Relaxed structures: YbS

In YbS, every S atom was replaced by O or Se. Each began in the structure of YbS, and the atoms and the lattice relaxed within its symmetry.

YbSe (Fm-3m), held on the lattice of YbS, relaxed in PBE (VASP) (doubtful):
{"group": "Fm-3m", "cell": {"a": 5.651}, "sites": [["Se", "4a", 0, 0, 0], ["Yb", "4b", 0, 0, 0.5]]}
